Crystal record: Al7P2Sb5 (R3m)

Al7P2Sb5 was modelled from Ga7P2Sb5 (R3m; itself made from GaSb by substitution) by replacing Ga by Al.

Structure relaxed by r2SCAN in our DFT code. Also run on that structure: the hybrid HSE06 (our DFT code).

Computing times, on virtual CPUs of a shared AMD EPYC server
Method | k-points | One run
r2SCAN (our DFT code) | 7×7×7 | 3.3 min on 1 CPU
HSE06 (our DFT code) | 4×4×4 | 1.9 min on 4 CPUs
HISS+SOC (our DFT code) | 4×4×4 | 2.3 min on 12 CPUs
One run is the wall time to compute the 14-atom cell from scratch, at fixed geometry with those k-points, plus any analysis of its bands, orbitals and charges, which differs between methods.

Spin-orbit coupling is left out of the properties listed below, though the crystal holds Sb. The formation energy's elemental references include orthorhombic P. For the thermal conductivity, force constants were fitted to randomly displaced supercells, with k-meshes of their own, for the phonons' Boltzmann equation with three-phonon, four-phonon and isotope scattering. The crystal is perfect, ordered and at its 0 K volume, and conduction and scattering by electrons are left out. With r2SCAN or PBEsol, half of about 90 measured crystals came within a fifth and nine in ten within a factor of 2, not counting the softest and most anharmonic, for which no value is given. A random alloy can conduct several times less than an ordered one, and tens of times less if its masses differ widely. A learned potential lacks long-range dipole forces, and is typically 10 to 25% from DFT.

Trigonal, R3m (No. 160, hexagonal axes), with a = 4.226 Å, c = 72.662 Å
P 3a (0, 0, 0.3911), 3a (0, 0, 0.9660)
Al 3a (0, 0, 0.9987), 3a (0, 0, 0.7154), 3a (0, 0, 0.4238), 3a (0, 0, 0.1405), 3a (0, 0, 0.8571), 3a (0, 0, 0.5737), 3a (0, 0, 0.2903)
Sb 3a (0, 0, 0.6787), 3a (0, 0, 0.1039), 3a (0, 0, 0.8204), 3a (0, 0, 0.5370), 3a (0, 0, 0.2536)

Property | Method and value
Band gap (eV) | r2SCAN gives 0.66, HSE06 gives 0.92
Formation energy (eV/atom) | r2SCAN gives −0.333
Volume per atom (Å³) | r2SCAN gives 26.76
Mean lattice thermal conductivity at 300 K (W/(m K)) | r2SCAN gives 24.8

In r2SCAN the gap is direct; the valence edge is mainly Sb p; the conduction edge is mainly Al s, P s and Al p. Local-orbital LDA in the program SIESTA disagrees on the band gap, giving 0.23 eV. All-electron WC in the program FLEUR disagrees on the band gap, giving 0.24 eV.

At 0 K, r2SCAN finds no imaginary vibration at the zone centre.